Relaxed structures: BaRh2Sb2

In BaRh2Sb2, every Rh atom was replaced by Fe, Co, Ru or Ir. Each began in the structure of BaRh2Sb2, and the atoms and the lattice relaxed within its symmetry.

BaRh2Sb2 (I4/mmm), relaxed in PBEsol (our DFT code):
{"group": "I4/mmm", "cell": {"a": 4.23, "c": 13.407}, "sites": [["Ba", "2a", 0, 0, 0], ["Rh", "4d", 0, 0.5, 0.25], ["Sb", "4e", 0, 0, 0.3609]]}

BaRh2Sb2 (I4/mmm), relaxed in rVV10 (VASP):
{"group": "I4/mmm", "cell": {"a": 4.354, "c": 13.598}, "sites": [["Ba", "2a", 0, 0, 0], ["Rh", "4d", 0, 0.5, 0.25], ["Sb", "4e", 0, 0, 0.3607]]}

BaRh2Sb2 (I4/mmm), relaxed in r2SCAN (our DFT code):
{"group": "I4/mmm", "cell": {"a": 4.28, "c": 13.654}, "sites": [["Ba", "2a", 0, 0, 0], ["Rh", "4d", 0, 0.5, 0.25], ["Sb", "4e", 0, 0, 0.3576]]}

BaRh2Sb2 (I4/mmm), relaxed in TM (VASP):
{"group": "I4/mmm", "cell": {"a": 4.239, "c": 13.379}, "sites": [["Ba", "2a", 0, 0, 0], ["Rh", "4d", 0, 0.5, 0.25], ["Sb", "4e", 0, 0, 0.3614]]}

BaRh2Sb2 (I4/mmm), relaxed in LDA (SIESTA):
{"group": "I4/mmm", "cell": {"a": 4.308, "c": 12.733}, "sites": [["Ba", "2a", 0, 0, 0], ["Rh", "4d", 0, 0.5, 0.25], ["Sb", "4e", 0, 0, 0.3629]]}

BaFe2Sb2 (I4/mmm), spin-polarized, not the ground state, relaxed in r2SCAN (our DFT code) (doubtful):
{"group": "I4/mmm", "cell": {"a": 4.36, "c": 13.206}, "sites": [["Ba", "2a", 0, 0, 0], ["Fe", "4d", 0, 0.5, 0.25], ["Sb", "4e", 0, 0, 0.364]]}

BaFe2Sb2 (I4/mmm), spin-polarized, not the ground state, relaxed in TM (VASP):
{"group": "I4/mmm", "cell": {"a": 4.367, "c": 12.114}, "sites": [["Ba", "2a", 0, 0, 0], ["Fe", "4d", 0, 0.5, 0.25], ["Sb", "4e", 0, 0, 0.3651]]}

BaCo2Sb2 (I4/mmm), spin-polarized, relaxed in r2SCAN (our DFT code):
{"group": "I4/mmm", "cell": {"a": 4.445, "c": 11.675}, "sites": [["Ba", "2a", 0, 0, 0], ["Co", "4d", 0, 0.5, 0.25], ["Sb", "4e", 0, 0, 0.3498]]}

BaCo2Sb2 (I4/mmm), spin-polarized, relaxed in TM (VASP):
{"group": "I4/mmm", "cell": {"a": 4.409, "c": 11.225}, "sites": [["Ba", "2a", 0, 0, 0], ["Co", "4d", 0, 0.5, 0.25], ["Sb", "4e", 0, 0, 0.3546]]}

BaCo2Sb2 (I4/mmm), spin-polarized, relaxed in HSE06 (our DFT code) (doubtful):
{"group": "I4/mmm", "cell": {"a": 4.687, "c": 11.207}, "sites": [["Ba", "2a", 0, 0, 0], ["Co", "4d", 0, 0.5, 0.25], ["Sb", "4e", 0, 0, 0.3643]]}

BaCo2Sb2 (I4/mmm), spin-polarized, relaxed in HISS (our DFT code) (doubtful):
{"group": "I4/mmm", "cell": {"a": 4.708, "c": 11.158}, "sites": [["Ba", "2a", 0, 0, 0], ["Co", "4d", 0, 0.5, 0.25], ["Sb", "4e", 0, 0, 0.367]]}

BaRu2Sb2 (I4/mmm), relaxed in PBEsol (our DFT code):
{"group": "I4/mmm", "cell": {"a": 4.453, "c": 11.816}, "sites": [["Ba", "2a", 0, 0, 0], ["Ru", "4d", 0, 0.5, 0.25], ["Sb", "4e", 0, 0, 0.3592]]}

BaRu2Sb2 (I4/mmm), relaxed in TM (VASP):
{"group": "I4/mmm", "cell": {"a": 4.467, "c": 11.728}, "sites": [["Ba", "2a", 0, 0, 0], ["Ru", "4d", 0, 0.5, 0.25], ["Sb", "4e", 0, 0, 0.36]]}

BaRu2Sb2 (I4/mmm), relaxed in HISS (our DFT code):
{"group": "I4/mmm", "cell": {"a": 4.475, "c": 11.819}, "sites": [["Ba", "2a", 0, 0, 0], ["Ru", "4d", 0, 0.5, 0.25], ["Sb", "4e", 0, 0, 0.3541]]}

BaIr2Sb2 (I4/mmm), relaxed in PBEsol (our DFT code):
{"group": "I4/mmm", "cell": {"a": 4.211, "c": 13.603}, "sites": [["Ba", "2a", 0, 0, 0], ["Ir", "4d", 0, 0.5, 0.25], ["Sb", "4e", 0, 0, 0.3624]]}

BaIr2Sb2 (I4/mmm), relaxed in rVV10 (VASP):
{"group": "I4/mmm", "cell": {"a": 4.324, "c": 13.867}, "sites": [["Ba", "2a", 0, 0, 0], ["Ir", "4d", 0, 0.5, 0.25], ["Sb", "4e", 0, 0, 0.3621]]}

BaIr2Sb2 (I4/mmm), relaxed in TM (VASP):
{"group": "I4/mmm", "cell": {"a": 4.214, "c": 13.578}, "sites": [["Ba", "2a", 0, 0, 0], ["Ir", "4d", 0, 0.5, 0.25], ["Sb", "4e", 0, 0, 0.3623]]}

BaIr2Sb2 (I4/mmm), relaxed in HSE06 (our DFT code):
{"group": "I4/mmm", "cell": {"a": 4.231, "c": 13.756}, "sites": [["Ba", "2a", 0, 0, 0], ["Ir", "4d", 0, 0.5, 0.25], ["Sb", "4e", 0, 0, 0.3593]]}

BaIr2Sb2 (I4/mmm), relaxed in HISS (our DFT code):
{"group": "I4/mmm", "cell": {"a": 4.216, "c": 13.76}, "sites": [["Ba", "2a", 0, 0, 0], ["Ir", "4d", 0, 0.5, 0.25], ["Sb", "4e", 0, 0, 0.3584]]}

BaCo2Sb2 (I4/mmm), held on the lattice of BaRh2Sb2, spin-polarized, relaxed in PBEsol (our DFT code):
{"group": "I4/mmm", "cell": {"a": 4.23, "c": 13.407}, "sites": [["Ba", "2a", 0, 0, 0], ["Co", "4d", 0, 0.5, 0.25], ["Sb", "4e", 0, 0, 0.348]]}

BaCo2Sb2 (I4/mmm), held on the lattice of BaRh2Sb2, spin-polarized, relaxed in r2SCAN (our DFT code):
{"group": "I4/mmm", "cell": {"a": 4.281, "c": 13.651}, "sites": [["Ba", "2a", 0, 0, 0], ["Co", "4d", 0, 0.5, 0.25], ["Sb", "4e", 0, 0, 0.3447]]}

BaCo2Sb2 (I4/mmm), held on the lattice of BaRh2Sb2, spin-polarized, relaxed in TM (VASP):
{"group": "I4/mmm", "cell": {"a": 4.24, "c": 13.376}, "sites": [["Ba", "2a", 0, 0, 0], ["Co", "4d", 0, 0.5, 0.25], ["Sb", "4e", 0, 0, 0.3477]]}

BaCo2Sb2 (I4/mmm), held on the lattice of BaRh2Sb2, spin-polarized, relaxed in HSE06 (our DFT code) (doubtful):
{"group": "I4/mmm", "cell": {"a": 4.239, "c": 13.648}, "sites": [["Ba", "2a", 0, 0, 0], ["Co", "4d", 0, 0.5, 0.25], ["Sb", "4e", 0, 0, 0.3643]]}
